Crystal record: Ta4C2SeS3 (Pm)

Ta4C2SeS3 was derived from Ta2CS2 (R-3m) by replacing 25% of the S by Se in an ordered pattern.

r2SCAN+D3(BJ): meta-GGA DFT (our DFT code), gave the structure
HSE06+D3(BJ): hybrid DFT (our DFT code), relaxed for itself
rVV10: plane-wave DFT (our DFT code), relaxed for itself

Computing times, on virtual CPUs of a shared AMD EPYC server
Method | k-points | One run
r2SCAN+D3(BJ) (our DFT code) | 10×6×4 | 2.1 min on 1 CPU
r2SCAN+D3(BJ) (VASP) | 10×6×4 | not given
rVV10 (our DFT code) | 10×6×4 | 76 s on 1 CPU
OFR2 (VASP) | 10×6×4 | not given
r2SCAN (our DFT code) | 10×6×4 | 2 min on 2 CPUs
HSE06+D3(BJ) (our DFT code) | 10×6×4 | 1.7 min on 6 CPUs
One run is the wall time to compute the 10-atom cell from scratch, at fixed geometry with those k-points, plus any analysis of its bands, orbitals and charges, which differs between methods.

The formation energy's elemental references include diamond-cubic C and the S8 molecule. HSE06+D3(BJ) (our DFT code): In tests on layered crystals, this functional made a layer's own lattice about 1% too small, and put the layers about 3% too close. HSE06+D3(BJ) tends to make a metal's bands too wide and its moments too large, so a GGA is often nearer to measurement. The density of states is a broadened average over interpolated bands, and can be 20% or more from the value at the Fermi level itself.

The crystal is monoclinic, Pm (No. 6), with a = 5.690 Å, b = 3.281 Å, c = 8.902 Å, β = 102.4°. Its sites are C 1a (0.999, 0, 0.998), 1b (0.500, 1/2, 0.999); Se 1a (0.778, 0, 0.337); S 1b (0.273, 1/2, 0.317), 1a (0.227, 0, 0.678), 1b (0.726, 1/2, 0.680); Ta 1b (0.122, 1/2, 0.862), 1a (0.620, 0, 0.863), 1b (0.880, 1/2, 0.133), 1a (0.375, 0, 0.132).

Property | Method and value
Formation energy (eV/atom) | r2SCAN+D3(BJ) gives −1.085, HSE06+D3(BJ) gives −1.097, rVV10 gives −0.929
Volume per atom (Å³) | r2SCAN+D3(BJ) gives 16.23, HSE06+D3(BJ) gives 15.30, rVV10 gives 16.78
Density of states within 0.4 eV of E_F (states/eV per atom) | r2SCAN+D3(BJ) gives 0.24, HSE06+D3(BJ) gives 0.20, rVV10 gives 0.26

It has no band gap in r2SCAN+D3(BJ), and the states at the Fermi level are mainly Ta d and S p. It has none in HSE06+D3(BJ) either.